Trigonal SrNiCuGa from first principles

The starting structure is a calculated one from the Open Quantum Materials Database.

How was it computed?
We optimised the atoms and lattice with plane-wave r2SCAN in our DFT code, keeping the symmetry. For comparison we relaxed it with PBEsol (our DFT code).

Computing times, on virtual CPUs of a shared AMD EPYC server
Method | k-points | One run
r2SCAN (our DFT code) | 10×10×10 | 71 s on 1 CPU
PBEsol (our DFT code) | 10×10×10 | 48 s on 1 CPU
SCAN (VASP) | 10×10×10 | not given
r2SCAN-L (VASP) | 10×10×10 | not given
HSE06 (our DFT code) | 8×8×8 | 62 s on 4 CPUs
PBEsol+DMFT (w2dynamics) | 12×12×12 | not given
One run is the wall time to compute the 4-atom cell from scratch, at fixed geometry with those k-points, plus any analysis of its bands, orbitals and charges, which differs between methods. DMFT's k-points and times are for primitive cells, which can have fewer atoms, and one run covers its bands and all the iterations of its loop.

The properties listed below are for a state with no moment on Ni. The plasma energy is the unscreened one, from the bands' slopes on the Fermi surface, which was sampled on a fine grid of its own, and not on the k-mesh. It is not the plasmon's energy, which is shifted by transitions between bands. Among metals that have been measured, Drude fits to optical data mostly come within 10% of such values for simple and noble metals. They are up to about 40% lower for transition metals and their compounds, and lower still for strongly correlated ones. The mean over directions is a root mean square, and can be far from the value in any one direction: here the values in the basal plane and along c differ by a factor of up to 2.4. The resistivity is only the part that phonons cause in a perfect, ordered crystal, by the Boltzmann equation with harmonic phonons and no thermal expansion. In tests, half of 74 compounds measured 1.1 to 2 times r2SCAN's value, or 1.2 to 2.1 times PBEsol's, in part from their defects. A quarter measured more, carbides often several times as much, and a few about a third less than was computed. The mean over directions is the inverse of the mean conductivity, and is near a polycrystal's value.

Where are the atoms?
{"space_group": "R3m (No. 160, hexagonal axes)", "abc_angstrom": [4.193, 4.193, 15.757], "angles": [90, 90, 120], "sites": [["Ni", "3a", 0, 0, 0.1864], ["Cu", "3a", 0, 0, 0.8129], ["Ga", "3a", 0, 0, 0.5076], ["Sr", "3a", 0, 0, 0]]}

What does the calculation predict?
Formation energy (eV/atom): r2SCAN gives −0.315, PBEsol gives −0.302
Volume per atom (Å³): r2SCAN gives 20.00, PBEsol gives 19.53
Resistivity from phonons at 300 K (mean over directions), in μΩ cm: r2SCAN gives 11.5, PBEsol gives 11.7
Drude plasma energy (mean over directions), in eV: r2SCAN gives 5.57, PBEsol gives 5.46

It has no band gap in r2SCAN. It has none in HSE06 either. Dynamical mean-field theory (PBEsol+DMFT in w2dynamics; U = 8.5 eV and J = 0.93 eV on Ni d) describes the paramagnet at 600 K. Such results depend on U and J. The paramagnet is a Fermi liquid. It has a mass enhancement of 1.1 and no large unscreened d moment.

What is known of its stability?
At 0 K, r2SCAN finds no imaginary vibration in a supercell of 256 atoms.